Ba5Si3 (I4/mcm)

This crystal was modelled from Sr5Si3 (I4/mcm) by replacing Sr by Ba.

How was it computed?
VASP relaxed the cell in PBE, with PBE PAW potentials (Si, Ba_sv), a 450 eV cutoff, Gaussian smearing of 0.1 eV. That geometry also served for MS2 (VASP). A copy was also relaxed with the machine-learned potential MACE-MPA-0.

Computing times, on virtual CPUs of a shared server
Method | k-points | One run
PBE (VASP) | 5×5×5 | 3.4 min on 16 CPUs
MS2 (VASP) | 5×5×5 | 9.2 min on 16 CPUs
MACE-MPA-0 | n/a | under 1 s on 1 CPU
One run is the wall time to compute the 16-atom cell from scratch, at fixed geometry with those k-points, plus any analysis of its bands, orbitals and charges, which differs between methods.

The density of states is a broadened average over interpolated bands, and can be 20% or more from the value at the Fermi level itself.

Where are the atoms?
Tetragonal, I4/mcm (No. 140), with a = 8.488 Å, c = 16.787 Å
Si 8h (0.101, 0.399, 0), 4a (0, 0, 1/4)
Ba 16l (0.317, 0.183, 0.1430), 4c (0, 0, 0)

What does the calculation predict?
Property | PBE | MACE-MPA-0 | MS2
Formation energy (eV/atom) | −0.327 | −0.334 | n/a
Volume per atom (Å³) | 37.80 | 37.01 | n/a
Bulk modulus (GPa) | n/a | 27 | n/a
Density of states within 0.4 eV of E_F (states/eV per atom) | 0.63 | n/a | 0.54

It has no band gap in PBE, and the states at the Fermi level are mainly Ba d and Si p. Local-orbital PBE in the program SIESTA disagrees on the formation energy, giving −0.459 eV/atom.

What is known of its stability?
At 0 K, MACE-MPA-0 finds a vibration that is very soft or unstable.